Orthorhombic SnCrMnO4 from first principles

The starting structure is that of Mn2GeO4 (Pnma), with the Mn on one of its sites replaced by Cr, and Ge replaced by Sn.

Method
VASP relaxed the atoms and the lattice in PBE+U, with PBE PAW potentials (O, Cr_pv, Mn_pv, Sn_d), a 520 eV cutoff, Gaussian smearing of 0.05 eV, U = 3.7 eV on Cr d, U = 3.9 eV on Mn d and 2×4×4 k-points along the computed cell's own vectors. r2SCAN was run once at that geometry, with no U, from the same starting spins. Its potential for Cr has the 3p shell in the core. The spins are collinear and spin–orbit coupling is left out, so no moment has an orbital part. An atom's moment is the part within a sphere round it, so the atoms' moments needn't add up to the cell's. In a test, such moments on V to Ni lay typically 0.2 to 0.4 μB from measured ordered moments. In a test, a search of spin orders like the one below ended with antiparallel spins for three in four known antiferromagnets, and with parallel ones for seven in eight ferromagnets.

Computing times, on virtual CPUs of a shared Intel Xeon server
Method | k-points | Work | Runs | Total CPU time
PBE+U (VASP) | 2×4×4 | 1 cell of 28 atoms, relaxed | 8 | 7 h
r2SCAN (VASP) | 2×4×4 | 1 cell of 28 atoms, fixed geometry | 1 | 1.8 h
A total includes any relaxation, mostly from another method's geometry, and further runs for band edges, spin states, other properties or references, whose cells and meshes can differ.

The relaxed crystal lies within 0.1 Å of the higher symmetry Pnma. In a test of crystals so near a higher symmetry, about one in twenty had stopped over 1 meV per atom short of its minimum. The PBE+U formation energy is against the pure elements, each relaxed by the same method but with no U on Cr or Mn. It includes the fitted corrections of Wang et al. (2021) that the Materials Project uses: −0.687 eV for each O, −1.999 eV for each Cr and −1.668 eV for each Mn. In a test on known compounds, such values lay typically 0.05 eV per atom from measured enthalpies, and over 0.18 in one case of ten. It doesn't show whether the crystal is stable against other compounds.

Structure
The crystal is orthorhombic (P212121). Its 28-atom cell in extended XYZ format, in Å:
28
Lattice="11.2154 0 0 0 6.2664 0 0 0 5.4195" pbc="T T T"
O 10.644 1.571 1.432
O 6.179 4.695 4.141
O 0.571 4.704 3.988
O 5.036 1.562 1.278
O 6.579 1.561 3.649
O 10.244 4.706 0.939
O 4.636 4.694 1.771
O 0.971 1.572 4.48
O 9.214 6.208 3.885
O 7.609 0.058 1.176
O 2.001 3.075 1.534
O 3.606 3.191 4.244
O 2.001 0.061 1.543
O 3.607 6.205 4.253
O 9.215 3.194 3.876
O 7.608 3.072 1.166
Cr 11.215 3.138 5.419
Cr 0.001 0.005 0.001
Cr 5.609 3.129 2.709
Cr 5.607 6.262 2.711
Mn 3.098 1.566 0.117
Mn 8.117 4.699 5.302
Mn 2.509 4.7 2.827
Mn 8.706 1.567 2.593
Sn 6.776 1.562 0.199
Sn 10.048 4.704 2.908
Sn 4.44 4.696 5.221
Sn 1.168 1.571 2.511

Spin moments in μB, in the same order of atoms:
PBE+U: 0.01 −0.01 −0.01 0.01 0.01 −0.01 −0.01 0.01 −0.01 0.01 0.01 −0.01 −0.01 0.01 0.01 −0.01 3.74 −3.74 −3.74 3.74 4.61 −4.61 −4.61 4.61 0.00 0.00 0.00 0.00
r2SCAN: −0.02 0.02 0.02 −0.02 −0.02 0.02 0.02 −0.02 0.01 −0.01 −0.01 0.01 0.02 −0.02 −0.02 0.02 −3.66 3.66 3.66 −3.66 −4.53 4.53 4.53 −4.53 0.00 0.00 0.00 0.00

Results
Property | Method and value
Net spin moment of the 28-atom cell | PBE+U gives 0.00 μB, r2SCAN gives 0.01 μB
Formation energy | PBE+U gives −1.881 eV/atom
Volume | PBE+U gives 13.60 Å³ per atom

In PBE+U the state given has antiparallel spins that cancel, and a gap at the computed k-points. Its spins started with sizes of 4 μB on Cr and 5 μB on Mn. The crystal was first relaxed from a start with parallel spins, and two other patterns of signs were then tried at that geometry. The lower lay 19 meV per atom of Cr or Mn below the first state, so it was relaxed in its turn and is the one given. The first had parallel spins, with a net moment of 35.94 μB for this cell. An order that wasn't tried may lie lower. The relaxation kept the symmetry of the atoms and their starting spins. Any distortions of under 0.02 Å were then averaged out. The crystal started in the space group Pnma and ended in P212121. That change may belong to this one state at 0 K, and need not be seen in a sample.